Relaxed structures: Mn3Co

Films of Mn3Co with (110) faces were cut to different thicknesses. Each has the bulk's composition, and bare surfaces. The in-plane lattice was held at the bulk's, and all atoms relaxed.

Mn3Co (P4/mmm), spin-polarized, relaxed in PBEsol (doubtful):
{"group": "P4/mmm", "cell": {"a": 2.788, "c": 5.668}, "sites": [["Co", "1b", 0, 0, 0.5], ["Mn", "1a", 0, 0, 0], ["Mn", "2h", 0.5, 0.5, 0.2494]]}

The (110) surface of Mn3Co (P4/mmm), 3.9 Å film, spin-polarized, relaxed in PBEsol (doubtful):
8
Lattice="5.6685 0 0 0 3.942 0 0 0 14.9716" pbc="T T F"
Mn 1.444 0 6.434
Mn 4.225 0 6.434
Mn 0 1.971 6.565
Co 2.834 1.971 6.614
Mn 0 0 8.407
Co 2.834 0 8.358
Mn 1.444 1.971 8.537
Mn 4.225 1.971 8.537

The (110) surface of Mn3Co (P4/mmm), 5.9 Å film, spin-polarized, relaxed in PBEsol (doubtful):
12
Lattice="5.6685 0 0 0 3.942 0 0 0 16.9431" pbc="T T F"
Mn 1.44 0 6.385
Mn 4.228 0 6.385
Mn 0 1.971 6.515
Co 2.834 1.971 6.602
Mn 0 0 8.472
Co 2.834 0 8.472
Mn 1.402 1.971 8.472
Mn 4.267 1.971 8.472
Co 2.834 1.971 10.341
Mn 0 1.971 10.428
Mn 1.44 0 10.558
Mn 4.228 0 10.558

The (110) surface of Mn3Co (P4/mmm), 5.9 Å film, spin-polarized, relaxed in r2SCAN (doubtful):
12
Lattice="5.8128 0 0 0 4.2434 0 0 0 16.9431" pbc="T T F"
Mn 0 2.122 6.175
Mn 1.577 0 6.397
Mn 4.235 0 6.397
Co 2.906 2.122 6.395
Mn 0 0 8.472
Co 2.906 0 8.472
Mn 1.572 2.122 8.472
Mn 4.241 2.122 8.472
Mn 1.577 0 10.546
Mn 4.235 0 10.546
Co 2.906 2.122 10.548
Mn 0 2.122 10.768

The (110) surface of Mn3Co (P4/mmm), 7.9 Å film, spin-polarized, relaxed in PBEsol (doubtful):
16
Lattice="5.6685 0 0 0 3.942 0 0 0 18.9147" pbc="T T F"
Mn 1.409 0 6.397
Mn 4.259 0 6.397
Mn 0 1.971 6.627
Co 2.834 1.971 6.578
Co 2.834 0 8.442
Mn 0 0 8.527
Mn 1.434 1.971 8.458
Mn 4.234 1.971 8.458
Mn 0 1.971 10.387
Mn 1.434 0 10.457
Mn 4.234 0 10.457
Co 2.834 1.971 10.473
Mn 0 0 12.287
Co 2.834 0 12.337
Mn 1.409 1.971 12.517
Mn 4.259 1.971 12.517

The (110) surface of Mn3Co (P4/mmm), 7.9 Å film, spin-polarized, relaxed in r2SCAN (doubtful):
16
Lattice="5.8128 0 0 0 4.2434 0 0 0 18.9147" pbc="T T F"
Mn 0 2.122 5.929
Co 2.906 2.122 6.214
Mn 1.573 0 6.329
Mn 4.24 0 6.329
Mn 1.583 2.122 8.249
Mn 4.23 2.122 8.249
Mn 0 0 8.445
Co 2.906 0 8.437
Mn 0 2.122 10.47
Co 2.906 2.122 10.478
Mn 1.583 0 10.665
Mn 4.23 0 10.665
Mn 1.573 2.122 12.586
Mn 4.24 2.122 12.586
Co 2.906 0 12.701
Mn 0 0 12.985
